Relaxed structures: SiTe

Sheets with different numbers of (010) layers were taken from layered SiTe, stacked as in the bulk. Each sheet stands free in vacuum, and its atoms and in-plane lattice relaxed.

SiTe (Cmc21), relaxed in HSE06+D3 (VASP):
{"group": "Cmc2_1", "cell": {"a": 3.815, "b": 14.959, "c": 4.051}, "sites": [["Si", "4a", 0, 0.0409, 0.005], ["Te", "4a", 0, 0.352, 0.6038]]}

SiTe (Cmc21), relaxed in r2SCAN+D4 (VASP):
{"group": "Cmc2_1", "cell": {"a": 3.836, "b": 14.836, "c": 4.066}, "sites": [["Si", "4a", 0, 0.0409, 0.0047], ["Te", "4a", 0, 0.3508, 0.6041]]}

SiTe (Cmc21), relaxed in SCAN+rVV10 (VASP):
{"group": "Cmc2_1", "cell": {"a": 3.838, "b": 14.697, "c": 4.061}, "sites": [["Si", "4a", 0, 0.041, 0.0035], ["Te", "4a", 0, 0.3496, 0.6053]]}

SiTe (Cmc21), relaxed in rev-vdW-DF2 (CP2K):
{"group": "Cmc2_1", "cell": {"a": 3.908, "b": 14.403, "c": 4.088}, "sites": [["Si", "4a", 0, 0.0422, 0.51], ["Te", "4a", 0, 0.3464, 0.8812]]}

A sheet of SiTe (Cmc21), 1 layer, relaxed in HSE06+D3 (VASP):
4
Lattice="3.8014 0 0 0 4.0573 0 0 0 17.4828" pbc="T T F"
Te 1.901 2.436 6.518
Si 0 2.063 8.127
Si 0 0.034 9.356
Te 1.901 0.407 10.964

A sheet of SiTe (Cmc21), 1 layer, relaxed in rVV10 (our DFT code):
4
Lattice="3.8719 0 0 0 4.104 0 0 0 17.4828" pbc="T T F"
Te 1.936 2.474 6.492
Si 0 2.076 8.127
Si 0 0.024 9.356
Te 1.936 0.422 10.99

A sheet of SiTe (Cmc21), 1 layer, relaxed in r2SCAN+D3(BJ) (our DFT code):
4
Lattice="3.8146 0 0 0 4.0675 0 0 0 17.4828" pbc="T T F"
Te 1.907 2.449 6.525
Si 0 2.061 8.134
Si 0 0.027 9.349
Te 1.907 0.416 10.957

A sheet of SiTe (Cmc21), 1 layer, relaxed in LDA (GPAW):
4
Lattice="3.7698 0 0 0 4.0155 0 0 0 17.4828" pbc="T T F"
Te 1.885 2.502 6.576
Si 0 1.95 8.142
Si 0 3.958 9.34
Te 1.885 0.495 10.907

A sheet of SiTe (Cmc21), 1 layer, relaxed in r2SCAN+D4 (VASP):
4
Lattice="3.8152 0 0 0 4.0698 0 0 0 17.4828" pbc="T T F"
Te 1.908 2.45 6.524
Si 0 2.062 8.135
Si 0 0.028 9.348
Te 1.908 0.415 10.958

A sheet of SiTe (Cmc21), 1 layer, relaxed in SCAN+rVV10 (VASP):
4
Lattice="3.8093 0 0 0 4.062 0 0 0 17.4828" pbc="T T F"
Te 1.905 2.45 6.527
Si 0 2.054 8.139
Si 0 0.023 9.344
Te 1.905 0.419 10.956

A sheet of SiTe (Cmc21), 1 layer, relaxed in rev-vdW-DF2 (CP2K):
4
Lattice="3.8582 0 0 0 4.0871 0 0 0 17.4828" pbc="T T F"
Te 1.929 2.504 6.516
Si 0 2.028 8.136
Si 0 4.071 9.347
Te 1.929 0.461 10.967

A sheet of SiTe (Cmc21), 2 layers, relaxed in HSE06+D3 (VASP):
8
Lattice="3.8063 0 0 0 4.0528 0 0 0 24.7463" pbc="T T F"
Te 1.903 2.433 6.385
Si 0 2.055 7.991
Si 0 0.029 9.22
Te 1.903 0.418 10.827
Te 0 2.445 13.92
Si 1.903 2.055 15.527
Si 1.903 0.029 16.756
Te 0 0.406 18.361

A sheet of SiTe (Cmc21), 2 layers, relaxed in rVV10 (our DFT code):
8
Lattice="3.8938 0 0 0 4.1051 0 0 0 24.7463" pbc="T T F"
Te 1.947 2.474 6.475
Si 0 2.069 8.102
Si 0 0.016 9.331
Te 1.947 0.439 10.966
Te 0 2.492 13.78
Si 1.947 2.068 15.415
Si 1.947 0.017 16.644
Te 0 0.422 18.271

A sheet of SiTe (Cmc21), 2 layers, relaxed in r2SCAN+D3(BJ) (our DFT code):
8
Lattice="3.8244 0 0 0 4.0641 0 0 0 24.7463" pbc="T T F"
Te 1.912 2.445 6.47
Si 0 2.053 8.073
Si 0 0.021 9.288
Te 1.912 0.43 10.895
Te 0 2.462 13.851
Si 1.912 2.053 15.458
Si 1.912 0.021 16.673
Te 0 0.413 18.277

A sheet of SiTe (Cmc21), 2 layers, relaxed in LDA (GPAW):
8
Lattice="3.7959 0 0 0 4.0172 0 0 0 24.7463" pbc="T T F"
Te 1.898 2.494 6.751
Si 0 1.947 8.31
Si 0 3.955 9.51
Te 1.898 0.514 11.08
Te 0 2.522 13.666
Si 1.898 1.946 15.236
Si 1.898 3.955 16.436
Te 0 0.485 17.995

A sheet of SiTe (Cmc21), 2 layers, relaxed in r2SCAN+D4 (VASP):
8
Lattice="3.8238 0 0 0 4.0677 0 0 0 24.7463" pbc="T T F"
Te 1.912 2.447 6.426
Si 0 2.058 8.034
Si 0 0.024 9.247
Te 1.912 0.424 10.859
Te 0 2.458 13.887
Si 1.912 2.058 15.5
Si 1.912 0.024 16.713
Te 0 0.413 18.321

A sheet of SiTe (Cmc21), 2 layers, relaxed in SCAN+rVV10 (VASP):
8
Lattice="3.8226 0 0 0 4.0596 0 0 0 24.7463" pbc="T T F"
Te 1.911 2.452 6.479
Si 0 2.042 8.083
Si 0 0.011 9.29
Te 1.911 0.438 10.899
Te 0 2.468 13.848
Si 1.911 2.041 15.456
Si 1.911 0.012 16.664
Te 0 0.423 18.267

A sheet of SiTe (Cmc21), 2 layers, relaxed in rev-vdW-DF2 (CP2K):
8
Lattice="3.8801 0 0 0 4.0871 0 0 0 24.7463" pbc="T T F"
Te 1.94 2.499 6.528
Si 0 2.017 8.141
Si 0 4.059 9.353
Te 1.94 0.488 10.969
Te 0 2.532 13.777
Si 1.94 2.016 15.393
Si 1.94 4.06 16.606
Te 0 0.456 18.218

A sheet of SiTe (Cmc21), 3 layers, relaxed in HSE06+D3 (VASP):
12
Lattice="3.8086 0 0 0 4.0526 0 0 0 32.0098" pbc="T T F"
Te 1.904 2.432 6.267
Si 0 2.056 7.872
Si 0 0.03 9.101
Te 1.904 0.418 10.707
Te 0 2.442 13.786
Si 1.904 2.049 15.391
Si 1.904 0.023 16.619
Te 0 0.416 18.223
Te 1.904 2.445 21.302
Si 0 2.056 22.909
Si 0 0.03 24.138
Te 1.904 0.406 25.743

A sheet of SiTe (Cmc21), 3 layers, relaxed in rVV10 (our DFT code):
12
Lattice="3.9022 0 0 0 4.1063 0 0 0 32.0098" pbc="T T F"
Te 1.951 2.475 6.468
Si 0 2.071 8.092
Si 0 0.016 9.32
Te 1.951 0.44 10.953
Te 0 2.488 13.759
Si 1.951 2.062 15.39
Si 1.951 0.009 16.619
Te 0 0.435 18.251
Te 1.951 2.493 21.057
Si 0 2.07 22.689
Si 0 0.018 23.918
Te 1.951 0.422 25.542

A sheet of SiTe (Cmc21), 3 layers, relaxed in r2SCAN+D3(BJ) (our DFT code):
12
Lattice="3.828 0 0 0 4.0632 0 0 0 32.0098" pbc="T T F"
Te 1.914 2.444 6.423
Si 0 2.052 8.026
Si 0 0.02 9.242
Te 1.914 0.429 10.847
Te 0 2.46 13.794
Si 1.914 2.048 15.398
Si 1.914 0.016 16.612
Te 0 0.428 18.216
Te 1.914 2.461 21.163
Si 0 2.051 22.768
Si 0 0.02 23.984
Te 1.914 0.413 25.586

A sheet of SiTe (Cmc21), 3 layers, relaxed in LDA (GPAW):
12
Lattice="3.8056 0 0 0 4.0179 0 0 0 32.0098" pbc="T T F"
Te 1.903 2.49 6.936
Si 0 1.941 8.491
Si 0 3.949 9.69
Te 1.903 0.51 11.256
Te 0 2.521 13.835
Si 1.903 1.954 15.404
Si 1.903 3.963 16.606
Te 0 0.512 18.175
Te 1.903 2.519 20.754
Si 0 1.94 22.32
Si 0 3.95 23.519
Te 1.903 0.481 25.074

A sheet of SiTe (Cmc21), 3 layers, relaxed in r2SCAN+D4 (VASP):
12
Lattice="3.8257 0 0 0 4.067 0 0 0 32.0098" pbc="T T F"
Te 1.913 2.447 6.308
Si 0 2.058 7.916
Si 0 0.024 9.129
Te 1.913 0.424 10.742
Te 0 2.454 13.786
Si 1.913 2.055 15.398
Si 1.913 0.021 16.612
Te 0 0.42 18.224
Te 1.913 2.457 21.268
Si 0 2.058 22.88
Si 0 0.025 24.094
Te 1.913 0.413 25.702

A sheet of SiTe (Cmc21), 3 layers, relaxed in SCAN+rVV10 (VASP):
12
Lattice="3.826 0 0 0 4.0585 0 0 0 32.0098" pbc="T T F"
Te 1.913 2.44 6.416
Si 0 2.029 8.019
Si 0 4.058 9.23
Te 1.913 0.425 10.838
Te 0 2.485 13.792
Si 1.913 2.063 15.401
Si 1.913 0.034 16.609
Te 0 0.456 18.218
Te 1.913 2.455 21.172
Si 0 2.029 22.78
Si 0 0 23.991
Te 1.913 0.41 25.593

A sheet of SiTe (Cmc21), 3 layers, relaxed in rev-vdW-DF2 (CP2K):
12
Lattice="3.8886 0 0 0 4.0874 0 0 0 32.0098" pbc="T T F"
Te 1.944 2.498 6.551
Si 0 2.014 8.16
Si 0 4.057 9.372
Te 1.944 0.488 10.986
Te 0 2.53 13.785
Si 1.944 2.01 15.398
Si 1.944 4.053 16.612
Te 0 0.486 18.225
Te 1.944 2.531 21.024
Si 0 2.013 22.637
Si 0 4.058 23.85
Te 1.944 0.455 25.459
